Relaxed structures: Au3In5Sn

The outermost plane of In on both faces of a (010) film of Au3In5Sn was replaced by Al, Ag or Sb. The film has 18 atoms in its cell. They relaxed, at the in-plane lattice that an earlier step gave it.

A (010) film of Au3In5Sn, about 14 Å thick ({110} on the underlying cubic axes), relaxed in PBEsol:
18
Lattice="4.6239 0 0 0 6.6055 0 0 0 24.6485" pbc="T T F"
In 0 1.612 6.342
In 0 5.007 6.425
Au 2.312 3.338 6.61
Sn 2.312 1.64 8.81
Au 0 0.009 8.879
In 2.312 4.991 8.853
Au 2.312 3.27 11.13
In 0 1.61 11.213
In 0 4.945 11.155
In 2.312 4.913 13.435
In 2.312 1.642 13.493
Au 0 6.573 13.519
In 0 1.688 15.795
Au 2.312 3.312 15.77
Sn 0 4.943 15.839
Au 0 0.035 18.038
In 2.312 1.704 18.224
In 2.312 4.915 18.306

A (010) film of Au3In5Sn, about 14 Å thick ({110} on the underlying cubic axes), relaxed in r2SCAN:
18
Lattice="4.6239 0 0 0 6.6055 0 0 0 24.6485" pbc="T T F"
In 0 1.59 6.236
In 0 5.045 6.322
Au 2.312 3.353 6.551
Sn 2.312 1.637 8.747
In 2.312 4.99 8.81
Au 0 0.007 8.853
Au 2.312 3.261 11.101
In 0 4.945 11.144
In 0 1.594 11.207
In 2.312 4.897 13.442
In 2.312 1.643 13.504
Au 0 6.564 13.547
In 0 1.687 15.838
Au 2.312 3.309 15.795
Sn 0 4.94 15.902
Au 0 0.05 18.097
In 2.312 1.742 18.327
In 2.312 4.893 18.412

A (010) film of Au3In5Sn, about 14 Å thick ({110} on the underlying cubic axes), with Al for the outermost In, relaxed in PBEsol:
18
Lattice="4.6239 0 0 0 6.6055 0 0 0 24.9694" pbc="T T F"
Au 2.312 3.335 6.933
Al 0 1.941 6.972
Al 0 4.65 6.998
Au 0 6.592 8.654
Sn 2.312 1.613 9.083
In 2.312 5.015 9.118
In 0 1.604 11.304
In 0 4.989 11.252
Au 2.312 3.289 11.38
Au 0 6.592 13.589
In 2.312 1.686 13.717
In 2.312 4.906 13.666
In 0 1.712 15.852
Sn 0 4.915 15.887
Au 2.312 3.289 16.316
Au 0 0.032 18.036
Al 2.312 1.347 17.971
Al 2.312 5.244 17.998

A (010) film of Au3In5Sn, about 14 Å thick ({110} on the underlying cubic axes), with Al for the outermost In, relaxed in r2SCAN:
18
Lattice="4.6239 0 0 0 6.6055 0 0 0 24.9694" pbc="T T F"
Al 0 1.951 6.935
Au 2.312 3.346 6.897
Al 0 4.649 6.916
Au 0 6.579 8.578
Sn 2.312 1.607 9.04
In 2.312 5.017 9.09
In 0 4.998 11.233
In 0 1.597 11.303
Au 2.312 3.284 11.367
Au 0 6.587 13.603
In 2.312 1.695 13.737
In 2.312 4.9 13.666
In 0 1.714 15.88
Sn 0 4.91 15.93
Au 2.312 3.276 16.391
Al 2.312 5.254 18.034
Au 0 0.043 18.072
Al 2.312 1.346 18.053

A (010) film of Au3In5Sn, about 14 Å thick ({110} on the underlying cubic axes), with Ag for the outermost In, relaxed in PBEsol:
18
Lattice="4.6239 0 0 0 6.6055 0 0 0 24.9694" pbc="T T F"
Au 2.312 3.321 6.756
Ag 0 1.913 7.188
Ag 0 4.715 7.213
Sn 2.312 1.605 8.931
In 2.312 5.019 8.947
Au 0 0.012 9.21
Au 2.312 3.28 11.179
In 0 1.642 11.449
In 0 4.915 11.392
In 2.312 4.945 13.52
In 2.312 1.612 13.577
Au 0 6.583 13.79
Au 2.312 3.315 15.759
In 0 1.716 16.022
Sn 0 4.908 16.038
Ag 2.312 1.412 17.756
Ag 2.312 5.216 17.781
Au 0 0.018 18.214

A (010) film of Au3In5Sn, about 14 Å thick ({110} on the underlying cubic axes), with Ag for the outermost In, relaxed in r2SCAN:
18
Lattice="4.6239 0 0 0 6.6055 0 0 0 24.9694" pbc="T T F"
Au 2.312 3.324 6.688
Ag 0 1.885 7.094
Ag 0 4.759 7.108
Sn 2.312 1.604 8.893
In 2.312 5.015 8.905
Au 0 0.011 9.188
Au 2.312 3.275 11.155
In 0 1.633 11.448
In 0 4.916 11.383
In 2.312 4.936 13.522
In 2.312 1.613 13.586
Au 0 6.578 13.814
Au 2.312 3.314 15.781
In 0 1.712 16.064
Sn 0 4.906 16.077
Ag 2.312 1.456 17.862
Ag 2.312 5.187 17.875
Au 0 0.022 18.281

A (010) film of Au3In5Sn, about 14 Å thick ({110} on the underlying cubic axes), with Sb for the outermost In, relaxed in PBEsol:
18
Lattice="4.6239 0 0 0 6.6055 0 0 0 24.9694" pbc="T T F"
Sb 0 1.718 6.608
Sb 0 4.921 6.619
Au 2.312 3.32 6.877
Au 0 6.604 8.949
Sn 2.312 1.587 9.079
In 2.312 5.013 9.099
Au 2.312 3.288 11.293
In 0 4.957 11.333
In 0 1.62 11.368
In 2.312 1.654 13.636
In 2.312 4.923 13.602
Au 0 6.591 13.676
In 0 1.71 15.871
Sn 0 4.89 15.891
Au 2.312 3.301 16.02
Au 0 0.017 18.092
Sb 2.312 1.618 18.35
Sb 2.312 5.02 18.361

A (010) film of Au3In5Sn, about 14 Å thick ({110} on the underlying cubic axes), with Sb for the outermost In, relaxed in r2SCAN:
18
Lattice="4.6239 0 0 0 6.6055 0 0 0 24.9694" pbc="T T F"
Sb 0 1.714 6.524
Sb 0 4.924 6.544
Au 2.312 3.32 6.826
Au 0 6.602 8.907
Sn 2.312 1.59 9.042
In 2.312 5.007 9.063
Au 2.312 3.29 11.281
In 0 4.966 11.32
In 0 1.615 11.357
In 2.312 1.663 13.65
In 2.312 4.918 13.613
Au 0 6.593 13.688
In 0 1.704 15.906
Sn 0 4.893 15.928
Au 2.312 3.299 16.063
Au 0 0.017 18.143
Sb 2.312 1.622 18.425
Sb 2.312 5.016 18.446
